Relaxed structures: TiWNi2Si2

In TiWNi2Si2, one Ni atom in 8 (site 2 of 2) was replaced by Al, Mn or Cu. All runs used one cell of 24 atoms, in which the atoms and the lattice relaxed.

TiWNi2Si2 (P21/m), relaxed in HSE06:
{"group": "P2_1/m", "cell": {"a": 6.09, "b": 3.609, "c": 6.904, "beta": 91.35}, "sites": [["Ni", "2e", 0.145, 0.25, 0.5617], ["Ni", "2e", 0.3445, 0.75, 0.069], ["Si", "2e", 0.2252, 0.75, 0.3797], ["Si", "2e", 0.2799, 0.25, 0.8795], ["Ti", "2e", 0.4779, 0.75, 0.6811], ["W", "2e", 0.0193, 0.25, 0.1654]]}

Al substituting for Ni (site 2 of 2) in TiWNi2Si2 (P21/m), 1 in 8, relaxed in r2SCAN:
24
Lattice="-6.1123 3.6 0.0472 6.1123 3.6 -0.0472 0.0538 3.6 -7.0405" pbc="T T T"
Al 2.238 6.3 -6.585
Ni -3.99 6.3 -6.532
Si -1.737 6.3 -6.173
Si 4.641 6.3 -6.149
W 0.198 4.616 -5.9
W 0.198 7.984 -5.9
Ti 3.233 4.538 -4.756
Ti -2.88 4.462 -4.709
Si -4.722 6.3 -4.384
Si 1.357 6.3 -4.293
Ni -0.919 6.3 -3.969
Ni -0.826 2.7 -3.93
Ni 0.909 4.471 -3.09
Ni 0.909 8.129 -3.09
Si 4.773 4.497 -2.68
Si -1.339 4.503 -2.633
Ti -3.2 6.3 -2.289
Ti 3.006 6.3 -2.303
W -0.151 6.3 -1.199
W -0.105 2.7 -1.106
Si 1.682 4.573 -0.967
Si -4.43 4.427 -0.92
Ni 3.957 4.46 -0.488
Ni -2.155 4.54 -0.441

Al substituting for Ni (site 2 of 2) in TiWNi2Si2 (P21/m), 1 in 8, relaxed in PBEsol:
24
Lattice="-6.0839 3.5979 0.0451 6.0839 3.5979 -0.0451 0.0513 3.5979 -7.0173" pbc="T T T"
Al 2.231 6.296 -6.563
Ni -3.987 6.296 -6.515
Si -1.739 6.296 -6.151
Si 4.627 6.296 -6.125
W 0.195 4.619 -5.874
W 0.195 7.974 -5.874
Ti -2.868 4.458 -4.696
Ti 3.215 4.537 -4.741
Si -4.693 6.296 -4.372
Si 1.357 6.296 -4.272
Ni -0.92 6.296 -3.955
Ni -0.824 2.698 -3.912
Ni 0.903 4.465 -3.083
Ni 0.903 8.127 -3.083
Si 4.741 4.494 -2.671
Si -1.343 4.5 -2.626
Ti -3.186 6.296 -2.284
Ti 2.989 6.296 -2.293
W -0.152 6.296 -1.203
W -0.108 2.698 -1.106
Si 1.676 4.569 -0.966
Si -4.408 4.426 -0.921
Ni 3.948 4.458 -0.484
Ni -2.136 4.537 -0.439

Al substituting for Ni (site 2 of 2) in TiWNi2Si2 (P21/m), 1 in 8, relaxed in HSE06:
24
Lattice="-6.119 3.5771 0.0489 6.119 3.5771 -0.0489 0.0559 3.5771 -7.0409" pbc="T T T"
Al 2.238 6.26 -6.577
Ni -3.997 6.26 -6.522
Si -1.75 6.26 -6.164
Si 4.639 6.26 -6.14
W 0.195 4.586 -5.92
W 0.195 7.934 -5.92
Ti -2.885 4.433 -4.697
Ti 3.234 4.51 -4.746
Si -4.734 6.26 -4.376
Si 1.344 6.26 -4.291
Ni -0.923 6.26 -3.979
Ni -0.83 2.683 -3.938
Ni 0.915 4.443 -3.083
Ni 0.915 8.077 -3.083
Si 4.79 4.467 -2.685
Si -1.329 4.476 -2.636
Ti -3.198 6.26 -2.298
Ti 3.018 6.26 -2.317
W -0.146 6.26 -1.184
W -0.096 2.683 -1.08
Si 1.695 4.551 -0.982
Si -4.424 4.392 -0.933
Ni 3.961 4.428 -0.495
Ni -2.158 4.515 -0.446

Mn substituting for Ni (site 2 of 2) in TiWNi2Si2 (P21/m), 1 in 8, relaxed in r2SCAN:
24
Lattice="-6.1067 3.5999 0.0544 6.1067 3.5999 -0.0544 0.0627 3.5999 -6.9483" pbc="T T T"
Ni -3.915 6.3 -6.456
Mn 2.253 6.3 -6.527
Si -1.656 6.3 -6.077
Si 4.52 6.3 -6.126
W 0.199 4.536 -5.799
W 0.199 8.064 -5.799
Ti 3.208 4.551 -4.765
Ti -2.898 4.449 -4.71
Si -4.69 6.3 -4.293
Si 1.406 6.3 -4.331
Ni -0.838 2.7 -3.894
Ni -0.853 6.3 -3.894
Ni 0.918 4.492 -3.047
Ni 0.918 8.108 -3.047
Si 4.754 4.497 -2.668
Si -1.353 4.503 -2.614
Ti 2.949 6.3 -2.251
Ti -3.185 6.3 -2.175
W -0.106 6.3 -1.156
W -0.163 2.7 -1.149
Si 1.684 4.501 -0.868
Si -4.423 4.499 -0.814
Ni 3.965 4.488 -0.487
Ni -2.142 4.512 -0.432

Mn substituting for Ni (site 2 of 2) in TiWNi2Si2 (P21/m), 1 in 8, relaxed in PBEsol:
24
Lattice="-6.0745 3.5935 0.0498 6.0745 3.5935 -0.0498 0.0573 3.5935 -6.9351" pbc="T T T"
Ni -3.91 6.289 -6.451
Mn 2.223 6.289 -6.517
Si -1.659 6.289 -6.063
Si 4.497 6.289 -6.098
W 0.204 4.54 -5.789
W 0.204 8.037 -5.789
Ti -2.884 4.445 -4.699
Ti 3.191 4.539 -4.749
Si -4.662 6.289 -4.292
Si 1.41 6.289 -4.314
Ni -0.835 2.695 -3.884
Ni -0.852 6.289 -3.887
Ni 0.911 4.483 -3.044
Ni 0.911 8.094 -3.044
Si 4.718 4.488 -2.658
Si -1.356 4.496 -2.608
Ti -3.17 6.289 -2.177
Ti 2.935 6.289 -2.244
W -0.167 2.695 -1.15
W -0.112 6.289 -1.156
Si 1.674 4.494 -0.877
Si -4.4 4.49 -0.827
Ni 3.946 4.475 -0.476
Ni -2.128 4.509 -0.427

Mn substituting for Ni (site 2 of 2) in TiWNi2Si2 (P21/m), 1 in 8, relaxed in HSE06:
24
Lattice="-6.1139 3.5952 0.0633 6.1139 3.5952 -0.0633 0.0733 3.5952 -6.9065" pbc="T T T"
Mn 2.303 6.292 -6.493
Ni -3.933 6.292 -6.394
Si 4.532 6.292 -6.112
Si -1.668 6.292 -6.038
W 0.187 4.525 -5.763
W 0.187 8.058 -5.763
Ti 3.205 4.56 -4.754
Ti -2.909 4.428 -4.691
Si 1.4 6.292 -4.321
Si -4.691 6.292 -4.241
Ni -0.835 2.696 -3.874
Ni -0.857 6.292 -3.871
Ni 0.932 4.489 -3.021
Ni 0.932 8.094 -3.021
Si 4.769 4.495 -2.672
Si -1.345 4.493 -2.609
Ti 2.951 6.292 -2.245
Ti -3.177 6.292 -2.143
W -0.091 6.292 -1.157
W -0.154 2.696 -1.125
Si -4.414 4.495 -0.781
Si 1.7 4.493 -0.844
Ni 3.985 4.489 -0.504
Ni -2.129 4.499 -0.441

Cu substituting for Ni (site 2 of 2) in TiWNi2Si2 (P21/m), 1 in 8, relaxed in r2SCAN:
24
Lattice="-6.0998 3.6176 0.0664 6.0998 3.6176 -0.0664 0.0765 3.6176 -6.9506" pbc="T T T"
Cu 2.191 6.331 -6.488
Ni -3.927 6.331 -6.431
Si 4.513 6.331 -6.152
Si -1.649 6.331 -6.099
W 0.185 4.544 -5.794
W 0.185 8.117 -5.794
Ti 3.235 4.527 -4.752
Ti -2.865 4.517 -4.686
Si -4.686 6.331 -4.274
Si 1.395 6.331 -4.293
Ni -0.838 2.713 -3.901
Ni -0.871 6.331 -3.904
Ni 0.921 4.511 -3.049
Ni 0.921 8.15 -3.049
Si 4.764 4.523 -2.685
Si -1.336 4.521 -2.619
Ti 2.966 6.331 -2.259
Ti -3.161 6.331 -2.202
W -0.119 6.331 -1.166
W -0.102 2.713 -1.148
Si 1.702 4.542 -0.877
Si -4.398 4.502 -0.811
Ni -2.105 4.524 -0.455
Ni 3.995 4.52 -0.521

Cu substituting for Ni (site 2 of 2) in TiWNi2Si2 (P21/m), 1 in 8, relaxed in PBEsol:
24
Lattice="-6.0681 3.6161 0.0644 6.0681 3.6161 -0.0644 0.0741 3.6161 -6.9279" pbc="T T T"
Cu 2.173 6.328 -6.468
Ni -3.915 6.328 -6.414
Si -1.643 6.328 -6.076
Si 4.488 6.328 -6.129
W 0.185 4.543 -5.769
W 0.185 8.114 -5.769
Ti -2.853 4.515 -4.674
Ti 3.215 4.525 -4.738
Si -4.654 6.328 -4.26
Si 1.396 6.328 -4.276
Ni -0.838 2.712 -3.887
Ni -0.869 6.328 -3.891
Ni 0.917 4.509 -3.04
Ni 0.917 8.147 -3.04
Si 4.73 4.521 -2.677
Si -1.338 4.519 -2.613
Ti -3.143 6.328 -2.194
Ti 2.95 6.328 -2.248
W -0.121 6.328 -1.168
W -0.105 2.712 -1.15
Si 1.694 4.539 -0.875
Si -4.374 4.501 -0.811
Ni -2.088 4.522 -0.451
Ni 3.98 4.518 -0.516

Cu substituting for Ni (site 2 of 2) in TiWNi2Si2 (P21/m), 1 in 8, relaxed in HSE06:
24
Lattice="-6.1094 3.6029 0.0697 6.1094 3.6029 -0.0697 0.0806 3.6029 -6.9354" pbc="T T T"
Cu 2.202 6.305 -6.469
Ni -3.951 6.305 -6.401
Si -1.674 6.305 -6.086
Si 4.527 6.305 -6.134
W 0.181 4.54 -5.793
W 0.181 8.07 -5.793
Ti -2.867 4.496 -4.669
Ti 3.243 4.511 -4.739
Si -4.694 6.305 -4.257
Si 1.393 6.305 -4.274
Ni -0.832 2.702 -3.894
Ni -0.874 6.305 -3.894
Ni 0.921 4.493 -3.042
Ni 0.921 8.117 -3.042
Si 4.776 4.507 -2.686
Si -1.334 4.5 -2.616
Ti 2.979 6.305 -2.259
Ti -3.167 6.305 -2.201
W -0.107 6.305 -1.159
W -0.095 2.702 -1.124
Si 1.718 4.53 -0.884
Si -4.392 4.478 -0.814
Ni -2.098 4.512 -0.462
Ni 4.011 4.495 -0.532
